Relaxed structures: In2Ga2AlAs5

In In2Ga2AlAs5, every In atom was replaced by Sc, La or Tl. Each began in the structure of In2Ga2AlAs5, and the atoms and the lattice relaxed within its symmetry.

In2Ga2AlAs5 (I-4m2), relaxed in MS1 (VASP):
{"group": "I-4m2", "cell": {"a": 4.142, "c": 29.466}, "sites": [["Al", "2b", 0, 0, 0.5], ["As", "2d", 0, 0.5, 0.75], ["As", "4f", 0, 0.5, 0.1561], ["As", "4f", 0, 0.5, 0.5465], ["Ga", "4e", 0, 0, 0.2971], ["In", "4e", 0, 0, 0.1014]]}

In2Ga2AlAs5 (I-4m2), relaxed in r2SCAN+SOC (our DFT code):
{"group": "I-4m2", "cell": {"a": 4.124, "c": 29.329}, "sites": [["Al", "2b", 0, 0, 0.5], ["As", "2d", 0, 0.5, 0.75], ["As", "4f", 0, 0.5, 0.1562], ["As", "4f", 0, 0.5, 0.5464], ["Ga", "4e", 0, 0, 0.2971], ["In", "4e", 0, 0, 0.1014]]}

In2Ga2AlAs5 (I-4m2), relaxed in LDA (CP2K):
{"group": "I-4m2", "cell": {"a": 4.09, "c": 29.039}, "sites": [["Al", "2b", 0, 0, 0.5], ["As", "2d", 0, 0.5, 0.75], ["As", "4f", 0, 0.5, 0.1561], ["As", "4f", 0, 0.5, 0.5464], ["Ga", "4e", 0, 0, 0.2972], ["In", "4e", 0, 0, 0.1014]]}

Sc2Ga2AlAs5 (I-4m2), relaxed in PBEsol (our DFT code):
{"group": "I-4m2", "cell": {"a": 4.065, "c": 29.926}, "sites": [["Al", "2b", 0, 0, 0.5], ["As", "2d", 0, 0.5, 0.75], ["As", "4f", 0, 0.5, 0.1565], ["As", "4f", 0, 0.5, 0.5471], ["Ga", "4e", 0, 0, 0.2967], ["Sc", "4e", 0, 0, 0.1017]]}

Sc2Ga2AlAs5 (I-4m2), relaxed in HSE06 (our DFT code):
{"group": "I-4m2", "cell": {"a": 4.096, "c": 29.993}, "sites": [["Al", "2b", 0, 0, 0.5], ["As", "2d", 0, 0.5, 0.75], ["As", "4f", 0, 0.5, 0.1566], ["As", "4f", 0, 0.5, 0.5467], ["Ga", "4e", 0, 0, 0.2967], ["Sc", "4e", 0, 0, 0.1016]]}

Sc2Ga2AlAs5 (I-4m2), relaxed in HISS (our DFT code):
{"group": "I-4m2", "cell": {"a": 4.08, "c": 29.874}, "sites": [["Al", "2b", 0, 0, 0.5], ["As", "2d", 0, 0.5, 0.75], ["As", "4f", 0, 0.5, 0.1572], ["As", "4f", 0, 0.5, 0.5466], ["Ga", "4e", 0, 0, 0.2963], ["Sc", "4e", 0, 0, 0.1019]]}

Sc2Ga2AlAs5 (I-4m2), relaxed in LDA (CP2K):
{"group": "I-4m2", "cell": {"a": 4.036, "c": 29.676}, "sites": [["Al", "2b", 0, 0, 0.5], ["As", "2d", 0, 0.5, 0.75], ["As", "4f", 0, 0.5, 0.1562], ["As", "4f", 0, 0.5, 0.5472], ["Ga", "4e", 0, 0, 0.2968], ["Sc", "4e", 0, 0, 0.1017]]}

La2Ga2AlAs5 (I-4m2), unstable to distortion according to a learned potential, relaxed in PBEsol (our DFT code):
{"group": "I-4m2", "cell": {"a": 4.195, "c": 32.11}, "sites": [["Al", "2b", 0, 0, 0.5], ["As", "2d", 0, 0.5, 0.75], ["As", "4f", 0, 0.5, 0.1656], ["As", "4f", 0, 0.5, 0.5423], ["Ga", "4e", 0, 0, 0.2923], ["La", "4e", 0, 0, 0.104]]}

La2Ga2AlAs5 (I-4m2), unstable to distortion according to a learned potential, relaxed in HSE06 (our DFT code):
{"group": "I-4m2", "cell": {"a": 4.241, "c": 32.117}, "sites": [["Al", "2b", 0, 0, 0.5], ["As", "2d", 0, 0.5, 0.75], ["As", "4f", 0, 0.5, 0.1657], ["As", "4f", 0, 0.5, 0.542], ["Ga", "4e", 0, 0, 0.2922], ["La", "4e", 0, 0, 0.1038]]}

La2Ga2AlAs5 (I-4m2), unstable to distortion according to a learned potential, relaxed in HISS (our DFT code):
{"group": "I-4m2", "cell": {"a": 4.223, "c": 32.026}, "sites": [["Al", "2b", 0, 0, 0.5], ["As", "2d", 0, 0.5, 0.75], ["As", "4f", 0, 0.5, 0.1663], ["As", "4f", 0, 0.5, 0.5419], ["Ga", "4e", 0, 0, 0.2919], ["La", "4e", 0, 0, 0.1041]]}

La2Ga2AlAs5 (I-4m2), unstable to distortion according to a learned potential, relaxed in LDA (CP2K):
{"group": "I-4m2", "cell": {"a": 4.176, "c": 31.874}, "sites": [["Al", "2b", 0, 0, 0.5], ["As", "2d", 0, 0.5, 0.75], ["As", "4f", 0, 0.5, 0.1657], ["As", "4f", 0, 0.5, 0.5422], ["Ga", "4e", 0, 0, 0.2922], ["La", "4e", 0, 0, 0.104]]}

Tl2Ga2AlAs5 (I-4m2), relaxed in PBEsol (our DFT code):
{"group": "I-4m2", "cell": {"a": 4.149, "c": 29.61}, "sites": [["Al", "2b", 0, 0, 0.5], ["As", "2d", 0, 0.5, 0.75], ["As", "4f", 0, 0.5, 0.1581], ["As", "4f", 0, 0.5, 0.5454], ["Ga", "4e", 0, 0, 0.2963], ["Tl", "4e", 0, 0, 0.1018]]}

Tl2Ga2AlAs5 (I-4m2), relaxed in r2SCAN+SOC (our DFT code):
{"group": "I-4m2", "cell": {"a": 4.15, "c": 29.65}, "sites": [["Al", "2b", 0, 0, 0.5], ["As", "2d", 0, 0.5, 0.75], ["As", "4f", 0, 0.5, 0.1579], ["As", "4f", 0, 0.5, 0.5453], ["Ga", "4e", 0, 0, 0.2965], ["Tl", "4e", 0, 0, 0.1017]]}

Tl2Ga2AlAs5 (I-4m2), relaxed in HSE06 (our DFT code):
{"group": "I-4m2", "cell": {"a": 4.159, "c": 29.667}, "sites": [["Al", "2b", 0, 0, 0.5], ["As", "2d", 0, 0.5, 0.75], ["As", "4f", 0, 0.5, 0.1575], ["As", "4f", 0, 0.5, 0.5454], ["Ga", "4e", 0, 0, 0.2966], ["Tl", "4e", 0, 0, 0.1015]]}

Tl2Ga2AlAs5 (I-4m2), relaxed in HISS (our DFT code):
{"group": "I-4m2", "cell": {"a": 4.13, "c": 29.409}, "sites": [["Al", "2b", 0, 0, 0.5], ["As", "2d", 0, 0.5, 0.75], ["As", "4f", 0, 0.5, 0.1575], ["As", "4f", 0, 0.5, 0.5457], ["Ga", "4e", 0, 0, 0.2966], ["Tl", "4e", 0, 0, 0.1017]]}

Tl2Ga2AlAs5 (I-4m2), relaxed in LDA (CP2K):
{"group": "I-4m2", "cell": {"a": 4.121, "c": 29.397}, "sites": [["Al", "2b", 0, 0, 0.5], ["As", "2d", 0, 0.5, 0.75], ["As", "4f", 0, 0.5, 0.158], ["As", "4f", 0, 0.5, 0.5451], ["Ga", "4e", 0, 0, 0.2964], ["Tl", "4e", 0, 0, 0.1017]]}

La2Ga2AlAs5 (I-4m2), held on the lattice of In2Ga2AlAs5, relaxed in r2SCAN (our DFT code):
{"group": "I-4m2", "cell": {"a": 4.127, "c": 29.294}, "sites": [["Al", "2b", 0, 0, 0.5], ["As", "2d", 0, 0.5, 0.75], ["As", "4f", 0, 0.5, 0.1678], ["As", "4f", 0, 0.5, 0.5409], ["Ga", "4e", 0, 0, 0.2913], ["La", "4e", 0, 0, 0.1044]]}

La2Ga2AlAs5 (I-4m2), held on the lattice of In2Ga2AlAs5, relaxed in PBEsol (our DFT code):
{"group": "I-4m2", "cell": {"a": 4.122, "c": 29.18}, "sites": [["Al", "2b", 0, 0, 0.5], ["As", "2d", 0, 0.5, 0.75], ["As", "4f", 0, 0.5, 0.1675], ["As", "4f", 0, 0.5, 0.5412], ["Ga", "4e", 0, 0, 0.2915], ["La", "4e", 0, 0, 0.1044]]}

La2Ga2AlAs5 (I-4m2), held on the lattice of In2Ga2AlAs5, relaxed in HSE06 (our DFT code):
{"group": "I-4m2", "cell": {"a": 4.133, "c": 29.317}, "sites": [["Al", "2b", 0, 0, 0.5], ["As", "2d", 0, 0.5, 0.75], ["As", "4f", 0, 0.5, 0.1675], ["As", "4f", 0, 0.5, 0.5409], ["Ga", "4e", 0, 0, 0.2914], ["La", "4e", 0, 0, 0.1043]]}

La2Ga2AlAs5 (I-4m2), held on the lattice of In2Ga2AlAs5, relaxed in HISS (our DFT code):
{"group": "I-4m2", "cell": {"a": 4.105, "c": 29.129}, "sites": [["Al", "2b", 0, 0, 0.5], ["As", "2d", 0, 0.5, 0.75], ["As", "4f", 0, 0.5, 0.168], ["As", "4f", 0, 0.5, 0.5408], ["Ga", "4e", 0, 0, 0.2912], ["La", "4e", 0, 0, 0.1044]]}

La2Ga2AlAs5 (I-4m2), held on the lattice of In2Ga2AlAs5, relaxed in LDA (CP2K):
{"group": "I-4m2", "cell": {"a": 4.094, "c": 28.984}, "sites": [["Al", "2b", 0, 0, 0.5], ["As", "2d", 0, 0.5, 0.75], ["As", "4f", 0, 0.5, 0.1675], ["As", "4f", 0, 0.5, 0.5409], ["Ga", "4e", 0, 0, 0.2915], ["La", "4e", 0, 0, 0.1043]]}
